Monoclinic Sc2Mn9Co3P7 from first principles

The starting structure is that of Sc2Mn12P7 (P-6), with the Mn on one of its sites replaced by Co.

VASP relaxed the atoms and the lattice in PBE, with PBE PAW potentials (P, Sc_sv, Mn_pv, Co), a 520 eV cutoff, Gaussian smearing of 0.1 eV and 4×4×8 k-points along the computed cell's own vectors. The spins are collinear and spin–orbit coupling is left out, so no moment has an orbital part. An atom's moment is the part within a sphere round it, so the atoms' moments needn't add up to the cell's. In a test, such moments on V to Ni lay typically 0.2 to 0.4 μB from measured ordered moments. In a test, a search of spin orders like the one below ended with antiparallel spins for three in four known antiferromagnets, and with parallel ones for seven in eight ferromagnets.

Computing times, on virtual CPUs of a shared Intel Xeon server
Method | k-points | Work | Runs | Total CPU time
PBE (VASP) | 4×4×8 | 1 cell of 21 atoms, relaxed | 11 | 17 h
A total includes any relaxation, mostly from another method's geometry, and further runs for band edges, spin states, other properties or references, whose cells and meshes can differ.

The relaxed crystal lies within 0.1 Å of the higher symmetry P-6. In a test of crystals so near a higher symmetry, about one in twenty had stopped over 1 meV per atom short of its minimum. The PBE formation energy is against the pure elements, each relaxed by the same method, and has no fitted corrections. In a test on known compounds, such values lay typically 0.05 eV per atom from measured enthalpies, and over 0.18 in one case of ten. It doesn't show whether the crystal is stable against other compounds.

The crystal is monoclinic, Pm (No. 6), with a = 9.083 Å, b = 3.550 Å, c = 9.100 Å, β = 119.9°. These and the sites are of the conventional cell, and the computed one has 21 atoms.

Element | Site | Position | Spin moment in PBE (μB)
P | 1a | 0.3733, 0, 0.9154 | −0.04
P | 1a | 0.0848, 0, 0.4590 | −0.05
P | 1a | 0.5403, 0, 0.6248 | 0.04
P | 1b | 0.2530, 1/2, 0.2122 | −0.01
P | 1b | 0.7863, 1/2, 0.0390 | −0.02
P | 1b | 0.9588, 1/2, 0.7490 | −0.02
P | 1a | 0.6674, 0, 0.3322 | −0.02
Sc | 1a | 0.0008, 0, 1.0000 | −0.02
Sc | 1b | 0.3324, 1/2, 0.6670 | −0.03
Mn | 1a | 0.3886, 0, 0.1728 | 0.73
Mn | 1a | 0.8278, 0, 0.2130 | 0.66
Mn | 1a | 0.7848, 0, 0.6116 | −0.71
Mn | 1b | 0.2345, 1/2, 0.9505 | 1.44
Mn | 1b | 0.0479, 1/2, 0.2847 | 1.72
Mn | 1b | 0.7139, 1/2, 0.7642 | −1.59
Mn | 1b | 0.5659, 1/2, 0.1083 | 2.30
Mn | 1b | 0.8977, 1/2, 0.4629 | 2.43
Mn | 1b | 0.5433, 1/2, 0.4341 | −2.45
Co | 1a | 0.6057, 0, 0.8985 | −0.29
Co | 1a | 0.1008, 0, 0.7083 | −0.09
Co | 1a | 0.2921, 0, 0.3924 | 0.33

Property | Method and value
Net spin moment of the 21-atom cell | PBE gives 4.37 μB
Formation energy | PBE gives −0.753 eV/atom
Volume | PBE gives 12.12 Å³ per atom

In PBE the state given has antiparallel spins that don't cancel, and no gap or one of under 0.1 eV. Its spins started with sizes of 4 μB on Mn. The crystal was first relaxed from a start with parallel spins, and two other patterns of signs were then tried at that geometry. The lower lay 13 meV per atom of Mn below the first state, so it was relaxed in its turn and is the one given. The first had parallel spins, with a net moment of 12.65 μB for this cell. An order that wasn't tried may lie lower. The relaxation kept the symmetry of the atoms and their starting spins. Any distortions of under 0.02 Å were then averaged out. The crystal started in the space group P-6 and ended in Pm. That change may belong to this one state at 0 K, and need not be seen in a sample.